MgHgI2 (R-3m)

MgHgI2 was derived from MgHgCl2 (C2/m) by replacing Cl by I.

r2SCAN+rVV10: meta-GGA DFT (our DFT code), gave the structure
HSE06: hybrid DFT (our DFT code), at the r2SCAN+rVV10 geometry
rVV10: plane-wave DFT (our DFT code), relaxed for itself
DD-r2SCANH+SOC: dielectric-dependent hybrid DFT (our DFT code), at the r2SCAN+rVV10 geometry

Computing times, on virtual CPUs of a shared AMD EPYC server
Method | k-points | One run
r2SCAN+rVV10 (our DFT code) | 9×9×9 | 55 s on 1 CPU
r2SCAN+rVV10 (VASP) | 9×9×9 | not given
rVV10 (our DFT code) | 9×9×9 | 34 s on 1 CPU
r2SCAN+SOC (our DFT code) | 9×9×9 | 59 s on 2 CPUs
HSE06 (our DFT code) | 9×9×9 | 34 s on 12 CPUs
DD-r2SCANH+SOC (our DFT code) | 5×5×5 | 1.7 min on 8 CPUs
HSE06+BSE (VASP) | 8×8×8 | not given
One run is the wall time to compute the 4-atom cell from scratch, at fixed geometry with those k-points, plus any analysis of its bands, orbitals and charges, which differs between methods. One run of DD-r2SCANH+SOC (our DFT code) leaves out the run for its permittivity. The time of a method with +BSE in its name includes its semilocal bands and screening, but not the run whose gap it borrows.

A machine-learned potential finds that this structure, once disturbed, distorts and gains at least 9 meV per atom. The formation energy's elemental references include the I2 molecule. DD-r2SCANH is a dielectric-dependent global hybrid on r2SCAN, whose share of exact exchange is 1/ε∞. By the cell's electronic permittivity in r2SCAN, 1/ε∞ is 22.7%.

Property | r2SCAN+rVV10 | HSE06 | rVV10 | DD-r2SCANH+SOC
Band gap (eV) | 3.18 | 3.34 | 2.67 | 4.12
Formation energy (eV/atom) | −1.033 | n/a | −0.997 | n/a
Volume per atom (Å³) | 35.24 | n/a | 35.87 | n/a
Bulk modulus (GPa) | 15 | n/a | 16 | n/a
Harmonic-mean electron mass (m_e) | 0.438 | 0.367 | 0.367 | n/a
Harmonic-mean hole mass (m_e) | 1.08 | 1.01 | 0.93 | n/a
Shear modulus (GPa) | 9 | n/a | 8 | n/a
Debye temperature from elasticity (K) | 127 | n/a | 123 | n/a

In r2SCAN+rVV10 the gap is indirect; the valence edge is mainly Hg s. In VASP, r2SCAN+rVV10 gives a harmonic-mean electron mass of 0.400 m_e. VdW-DF2 in the program VASP disagrees on the volume per atom, giving 40.70 Å³. Excitons were added by the Bethe-Salpeter equation (HSE06+BSE, in VASP), on r2SCAN bands moved rigidly to the gap of HSE06. In tests, such excitons' binding energies lay 10 to 90% above those of published calculations. The ions are held still. In a polar crystal their screening weakens the real binding, at times severalfold if it is well under 1 eV. The equation's k-mesh and limited bands can put its refractive index 5% off, or 10% near the absorption edge. HSE06's gap is often 1 to 3 eV too narrow in a wide-gap crystal, and about 1 eV in a thin film, which puts the excitons too low by as much, and an index up to 15% too high. In HSE06+BSE, the lowest direct exciton's binding energy is 0.39 eV, the lowest bright exciton's energy is 3.13 eV and the mean refractive index at 589 nm is 2.57. The binding energy counts from the smallest direct gap, and that exciton is bright.

At 0 K, rVV10 finds no imaginary vibration at the zone centre.

The crystal is trigonal, R-3m (No. 166, hexagonal axes), with a = 4.104 Å, c = 28.998 Å. Its sites are Mg 3a (0, 0, 0); I 6c (0, 0, 0.2751); Hg 3b (0, 0, 1/2). Mg has 6 I at 2.91 Å.